Relaxed structures: TiSe2

In TiSe2, every Ti atom was replaced by V, Ge or Pt. Each began in the structure of TiSe2, and the atoms and the lattice relaxed within its symmetry.

VSe2 (P-3m1), spin-polarized, not the ground state, relaxed in PBE+D3(BJ) (VASP):
{"group": "P-3m1", "cell": {"a": 3.298, "c": 5.984}, "sites": [["Se", "2d", "1/3", "2/3", 0.263], ["V", "1a", 0, 0, 0]]}

VSe2 (P-3m1), spin-polarized, not the ground state, relaxed in r2SCAN+rVV10 (VASP) (doubtful):
{"group": "P-3m1", "cell": {"a": 3.411, "c": 6.14}, "sites": [["Se", "2d", "1/3", "2/3", 0.2499], ["V", "1a", 0, 0, 0]]}

GeSe2 (P-3m1), relaxed in PBE+D3(BJ) (VASP):
{"group": "P-3m1", "cell": {"a": 3.604, "c": 5.928}, "sites": [["Ge", "1a", 0, 0, 0], ["Se", "2d", "1/3", "2/3", 0.2555]]}

PtSe2 (P-3m1), relaxed in LDA (SIESTA):
{"group": "P-3m1", "cell": {"a": 3.735, "c": 4.844}, "sites": [["Pt", "1a", 0, 0, 0], ["Se", "2d", "1/3", "2/3", 0.2676]]}

GeSe2 (P-3m1), held on the lattice of TiSe2, relaxed in PBE+D3(BJ) (VASP):
{"group": "P-3m1", "cell": {"a": 3.483, "c": 5.862}, "sites": [["Ge", "1a", 0, 0, 0], ["Se", "2d", "1/3", "2/3", 0.2631]]}

GeSe2 (P-3m1), held on the lattice of TiSe2, relaxed in r2SCAN+rVV10 (VASP):
{"group": "P-3m1", "cell": {"a": 3.545, "c": 6.098}, "sites": [["Ge", "1a", 0, 0, 0], ["Se", "2d", "1/3", "2/3", 0.2467]]}
